Relaxed structures: YTaO4

In YTaO4, one Ta atom in 4 was replaced by Sc or Pb. All runs used one cell of 24 atoms, in which the atoms and the lattice relaxed.

YTaO4 (P2/c), relaxed in N12 (VASP):
{"group": "P2/c", "cell": {"a": 5.07, "b": 5.423, "c": 5.263, "beta": 96.19}, "sites": [["O", "4g", 0.2505, 0.0843, 0.0987], ["O", "4g", 0.2679, 0.437, 0.4923], ["Ta", "2f", 0.5, 0.3043, 0.25], ["Y", "2e", 0, 0.2343, 0.75]]}

YTaO4 (P2/c), relaxed in PBEsol0 (our DFT code):
{"group": "P2/c", "cell": {"a": 5.079, "b": 5.394, "c": 5.258, "beta": 96.6}, "sites": [["O", "4g", 0.2508, 0.0822, 0.0992], ["O", "4g", 0.2683, 0.4386, 0.4924], ["Ta", "2f", 0.5, 0.3054, 0.25], ["Y", "2e", 0, 0.2338, 0.75]]}

Sc substituting for Ta in YTaO4 (P2/c), 1 in 4, spin-polarized, relaxed in r2SCAN (our DFT code):
24
Lattice="4.5924 0 5.2633 -5.1832 5.4558 -0.0124 -5.1832 -5.4558 -0.0124" pbc="T T T"
O -6.56 -3.054 0.08
O -9.112 0.456 0.453
O -3.902 0.394 0.625
Ta -2.753 -3.771 1.282
Y -5.331 -1.343 1.3
Y -0.148 -1.283 1.313
Ta -2.726 1.685 1.331
O -6.76 0.394 1.976
O -1.549 0.456 2.148
O -4.102 -3.054 2.521
O -1.627 -2.479 2.628
O -4.044 2.395 2.621
O -1.686 3.078 2.678
O -4.317 -0.35 3.097
O 0.936 -0.439 3.174
Y -0.493 -4.111 3.912
Sc -3.035 -1.783 3.932
Ta -3.035 3.806 3.932
Y -0.393 1.344 3.964
O 3.361 -0.439 4.715
O -1.752 -0.35 4.767
O 0.8 -2.378 5.199
O -2.025 2.395 5.243
O 0.741 2.977 5.248

Sc substituting for Ta in YTaO4 (P2/c), 1 in 4, spin-polarized, relaxed in PBEsol (our DFT code):
24
Lattice="4.5846 0 5.2276 -5.1687 5.395 -0.0173 -5.1687 -5.395 -0.0173" pbc="T T T"
O -6.584 2.419 0.013
O -6.528 -3.015 0.091
O -9.097 0.411 0.435
O -3.869 0.345 0.603
Ta -2.758 -3.731 1.273
Y -5.315 -1.329 1.285
Y -0.146 -1.29 1.303
Ta -2.702 1.664 1.315
O -6.76 0.345 1.968
O -1.532 0.411 2.136
O -4.102 -3.015 2.479
O -1.635 -2.477 2.623
O -4.046 2.419 2.557
O -1.672 3.003 2.68
O -4.272 -0.304 3.012
O 0.935 -0.402 3.153
Sc -3.022 -1.674 3.899
Y -5.634 1.313 3.852
Y -0.41 1.313 3.946
Ta -3.022 3.773 3.899
O 3.357 -0.402 4.68
O -1.773 -0.304 4.786
O 0.796 -2.392 5.135
O 0.759 2.918 5.192

Sc substituting for Ta in YTaO4 (P2/c), 1 in 4, spin-polarized, relaxed in N12 (VASP):
24
Lattice="4.5729 0 5.2382 -5.1389 5.4002 -0.0318 -5.1389 -5.4002 -0.0318" pbc="T T T"
O -6.555 2.391 -0.023
O -6.502 -3.017 0.064
O -9.038 0.437 0.411
O -3.856 0.376 0.591
Ta -2.733 -3.744 1.262
Y -5.28 -1.327 1.27
Y -0.142 -1.287 1.302
Ta -2.688 1.656 1.309
O -6.705 0.376 1.948
O -1.523 0.437 2.129
O -4.059 -3.017 2.476
O -1.604 -2.465 2.617
O -4.006 2.391 2.563
O -1.658 3.028 2.664
O -4.262 -0.331 3.025
O 0.941 -0.426 3.147
Y -5.604 1.326 3.843
Sc -2.994 -1.716 3.889
Y -0.384 1.326 3.935
Ta -2.994 3.778 3.889
O 3.349 -0.426 4.695
O -1.726 -0.331 4.753
O 0.809 -2.372 5.146
O 0.755 2.936 5.193

Sc substituting for Ta in YTaO4 (P2/c), 1 in 4, spin-polarized, relaxed in r2SCAN+rVV10 (our DFT code):
24
Lattice="4.5855 0 5.2453 -5.1739 5.4266 -0.0137 -5.1739 -5.4266 -0.0137" pbc="T T T"
O -6.601 2.397 -0.009
O -6.544 -3.035 0.084
O -9.092 0.435 0.439
O -3.892 0.375 0.62
Ta -2.751 -3.757 1.276
Y -5.321 -1.342 1.294
Y -0.147 -1.282 1.308
Ta -2.717 1.67 1.326
O -6.75 0.375 1.968
O -1.55 0.435 2.15
O -4.098 -3.035 2.504
O -1.626 -2.473 2.624
O -4.041 2.397 2.597
O -1.678 3.05 2.678
O -4.295 -0.33 3.069
O 0.938 -0.42 3.159
Y -0.488 -4.088 3.895
Sc -3.028 -1.757 3.917
Ta -3.028 3.793 3.917
Y -0.394 1.339 3.952
O 3.353 -0.42 4.702
O -1.761 -0.33 4.764
O 0.795 -2.377 5.169
O 0.743 2.954 5.223

Sc substituting for Ta in YTaO4 (P2/c), 1 in 4, spin-polarized, relaxed in PBEsol0 (our DFT code):
24
Lattice="4.5477 0 5.2077 -5.1434 5.4043 -0.003 -5.1434 -5.4043 -0.003" pbc="T T T"
O -3.821 2.943 -0.002
O -6.507 -3.015 0.084
O -9.044 0.45 0.464
O -3.885 0.387 0.632
Ta -2.729 -3.733 1.276
Y -5.292 -1.335 1.298
Y -0.149 -1.261 1.301
Ta -2.713 1.671 1.323
O -6.7 0.387 1.964
O -1.541 0.45 2.132
O -4.077 -3.015 2.512
O -1.621 -2.461 2.602
O -4.018 2.371 2.613
O -1.679 3.047 2.65
O 0.917 -0.43 3.144
O -4.288 -0.345 3.088
Y -0.502 -4.066 3.882
Sc -3.018 -1.793 3.902
Y -0.391 1.338 3.925
Ta -3.018 3.768 3.902
O 3.333 -0.43 4.666
O -1.749 -0.345 4.715
O 0.785 -2.357 5.157
O -2.019 2.371 5.191

Sc substituting for Ta in YTaO4 (P2/c), 1 in 4, spin-polarized, relaxed in HSE06 (our DFT code):
24
Lattice="4.5724 0 5.2622 -5.1707 5.4783 -0.0036 -5.1707 -5.4783 -0.0036" pbc="T T T"
O -3.847 3.003 0.014
O -6.548 -3.066 0.07
O -9.095 0.49 0.485
O -3.907 0.426 0.624
Ta -2.736 -3.776 1.291
Y -5.32 -1.335 1.311
Y -0.15 -1.26 1.315
Ta -2.734 1.703 1.335
O -6.733 0.426 1.998
O -1.545 0.49 2.138
O -4.093 -3.066 2.552
O -1.622 -2.475 2.612
O -4.027 2.365 2.671
O -1.696 3.117 2.654
O 0.922 -0.468 3.177
O -4.335 -0.387 3.152
Y -0.508 -4.127 3.929
Sc -3.034 -1.847 3.942
Ta -3.034 3.806 3.942
Y -0.389 1.352 3.959
O 3.352 -0.468 4.715
O -1.733 -0.387 4.732
O 0.799 -2.361 5.234
O -2.041 2.365 5.213

Pb substituting for Ta in YTaO4 (P2/c), 1 in 4, spin-polarized, relaxed in r2SCAN (our DFT code):
24
Lattice="4.6155 0 5.3586 -5.1656 5.4641 -0.0497 -5.1656 -5.4641 -0.0497" pbc="T T T"
O -6.569 2.424 -0.009
O -6.532 -3.089 0.109
O -9.064 0.413 0.366
O -3.854 0.403 0.49
Ta -2.717 -3.842 1.253
Y -5.303 -1.325 1.277
Y -0.138 -1.291 1.327
Ta -2.723 1.622 1.351
O -6.752 0.403 2.065
O -1.542 0.413 2.189
O -4.074 -3.089 2.446
O -4.037 2.424 2.564
O -1.59 -2.488 2.655
O -1.655 3.052 2.745
O -4.286 -0.283 3.008
O 0.983 -0.442 3.178
Y -5.621 1.316 3.916
Pb -2.995 -1.603 3.957
Y -0.369 1.316 3.997
Ta -2.995 3.824 3.957
O 3.357 -0.442 4.835
O -1.704 -0.283 4.905
O 0.83 -2.412 5.219
O 0.765 2.976 5.308

Pb substituting for Ta in YTaO4 (P2/c), 1 in 4, spin-polarized, relaxed in PBEsol (our DFT code):
24
Lattice="4.5964 0 5.3386 -5.1425 5.4259 -0.051 -5.1425 -5.4259 -0.051" pbc="T T T"
O -6.529 2.427 0.001
O -6.496 -3.064 0.118
O -9.03 0.392 0.361
O -3.832 0.377 0.461
Ta -2.699 -3.825 1.25
Y -5.279 -1.316 1.271
Y -0.137 -1.29 1.322
Ta -2.716 1.601 1.342
O -6.726 0.377 2.081
O -1.528 0.392 2.181
O -4.062 -3.064 2.423
O -4.028 2.427 2.54
O -1.581 -2.485 2.647
O -1.64 3.014 2.744
O -4.26 -0.252 2.971
O 0.975 -0.423 3.159
Pb -2.981 -1.565 3.94
Y -5.594 1.309 3.903
Ta -2.981 3.802 3.94
Y -0.368 1.309 3.977
O 3.349 -0.423 4.823
O -1.701 -0.252 4.909
O 0.821 -2.412 5.188
O 0.762 2.941 5.285

Pb substituting for Ta in YTaO4 (P2/c), 1 in 4, spin-polarized, relaxed in N12 (VASP):
24
Lattice="4.5922 0 5.3395 -5.1218 5.4237 -0.0647 -5.1218 -5.4237 -0.0647" pbc="T T T"
O -6.511 2.409 -0.023
O -6.475 -3.066 0.097
O -8.988 0.408 0.332
O -3.814 0.398 0.461
Ta -2.69 -3.824 1.238
Y -5.254 -1.314 1.254
Y -0.132 -1.289 1.319
Ta -2.697 1.6 1.335
O -6.695 0.398 2.047
O -1.521 0.408 2.176
O -4.033 -3.066 2.411
O -3.998 2.409 2.531
O -1.561 -2.475 2.635
O -1.63 3.027 2.73
O -4.256 -0.275 2.964
O 0.981 -0.439 3.154
Pb -2.958 -1.57 3.924
Y -5.562 1.309 3.877
Ta -2.958 3.805 3.924
Y -0.355 1.309 3.971
O 3.346 -0.439 4.822
O -1.661 -0.275 4.884
O 0.836 -2.397 5.182
O 0.767 2.949 5.277

Pb substituting for Ta in YTaO4 (P2/c), 1 in 4, spin-polarized, relaxed in r2SCAN+rVV10 (our DFT code):
24
Lattice="4.6086 0 5.346 -5.1525 5.4337 -0.0542 -5.1525 -5.4337 -0.0542" pbc="T T T"
O -6.547 2.422 -0.003
O -6.513 -3.069 0.111
O -9.038 0.396 0.349
O -3.841 0.383 0.474
Ta -2.706 -3.831 1.247
Y -5.288 -1.322 1.269
Y -0.136 -1.289 1.323
Ta -2.718 1.603 1.345
O -6.736 0.383 2.064
O -1.539 0.396 2.188
O -4.064 -3.069 2.426
O -4.03 2.422 2.541
O -1.583 -2.481 2.653
O -1.644 3.027 2.744
O -4.258 -0.263 2.982
O 0.985 -0.424 3.163
Pb -2.984 -1.583 3.942
Y -5.602 1.314 3.902
Ta -2.984 3.812 3.942
Y -0.366 1.314 3.982
O 3.352 -0.424 4.829
O -1.71 -0.263 4.901
O 0.828 -2.407 5.193
O 0.768 2.953 5.285

Pb substituting for Ta in YTaO4 (P2/c), 1 in 4, spin-polarized, relaxed in PBEsol0 (our DFT code):
24
Lattice="4.5687 0 5.2773 -5.127 5.4007 -0.037 -5.127 -5.4007 -0.037" pbc="T T T"
O -6.517 2.409 0.002
O -6.485 -3.043 0.111
O -9.002 0.401 0.374
O -3.851 0.39 0.51
Ta -2.695 -3.797 1.237
Y -5.267 -1.32 1.273
Y -0.14 -1.276 1.31
Ta -2.711 1.604 1.346
O -6.682 0.39 2.036
O -1.531 0.401 2.172
O -4.048 -3.043 2.435
O -4.016 2.409 2.544
O -1.591 -2.466 2.624
O -1.649 3.009 2.703
O -4.207 -0.258 2.975
O 0.964 -0.424 3.137
Pb -2.982 -1.62 3.912
Y -5.588 1.299 3.876
Y -0.377 1.299 3.947
Ta -2.982 3.779 3.912
O 3.326 -0.424 4.76
O -1.757 -0.258 4.849
O 0.811 -2.392 5.158
O 0.753 2.934 5.236

Pb substituting for Ta in YTaO4 (P2/c), 1 in 4, spin-polarized, relaxed in HSE06 (our DFT code):
24
Lattice="4.5962 0 5.3183 -5.1632 5.4737 -0.0327 -5.1632 -5.4737 -0.0327" pbc="T T T"
O -6.573 2.414 -0.017
O -3.846 2.991 -0.021
O -6.535 -3.095 0.1
O -9.07 0.436 0.397
O -3.878 0.426 0.53
Ta -2.72 -3.832 1.25
Y -5.305 -1.33 1.289
Y -0.142 -1.279 1.321
Ta -2.727 1.641 1.36
O -6.732 0.426 2.048
O -1.54 0.436 2.18
O -4.075 -3.095 2.477
O -1.601 -2.483 2.631
O -4.037 2.414 2.594
O -1.67 3.072 2.706
O -4.267 -0.297 3.022
O 0.965 -0.458 3.171
Pb -3.007 -1.661 3.948
Y -5.633 1.308 3.91
Ta -3.007 3.816 3.948
Y -0.381 1.308 3.985
O 3.347 -0.458 4.79
O -1.746 -0.297 4.873
O 0.82 -2.401 5.222
